Computed properties of AuGaO2 (R3m)

This crystal was derived from CuGaO2 (R3m; itself made from ZnO by substitution) by replacing Cu by Au.

The geometry is from rev-vdW-DF2 (VASP, 520 eV cutoff) under symmetry constraints.

Computing times, on virtual CPUs of a shared server
Method | k-points | One run
rev-vdW-DF2 (VASP) | 12×12×12 | 2 min on 1 CPU
One run is the wall time to compute the 4-atom cell from scratch, at fixed geometry with those k-points, plus any analysis of its bands, orbitals and charges, which differs between methods.

The cell's proportions changed by 27% as it relaxed. A machine-learned potential finds that this structure, once disturbed, distorts and gains at least 515 meV per atom. The density of states is a broadened average over interpolated bands, and can be 20% or more from the value at the Fermi level itself. The orbitals' densities at the program's own Fermi level add up to more than the rev-vdW-DF2 density of states. Two such values in three are over 10% too low, and some by half. The Fermi velocity is from interpolated bands, which at times puts it 10 to 20% too low.

The crystal is trigonal, R3m (No. 160, hexagonal axes), with a = 3.116 Å, c = 19.359 Å. Its sites are O 3a (0, 0, 0.4023), 3a (0, 0, 0.8656); Au 3a (0, 0, 0.9883); Ga 3a (0, 0, 0.4938).

Property | rev-vdW-DF2
Formation energy (eV/atom) | −0.805
Volume per atom (Å³) | 13.56
Density of states at E_F (states/eV per atom) | 0.31
Mean Fermi velocity (10⁵ m/s) | 1.3

It has no band gap in rev-vdW-DF2, and the states at the Fermi level are mainly O p and Au d.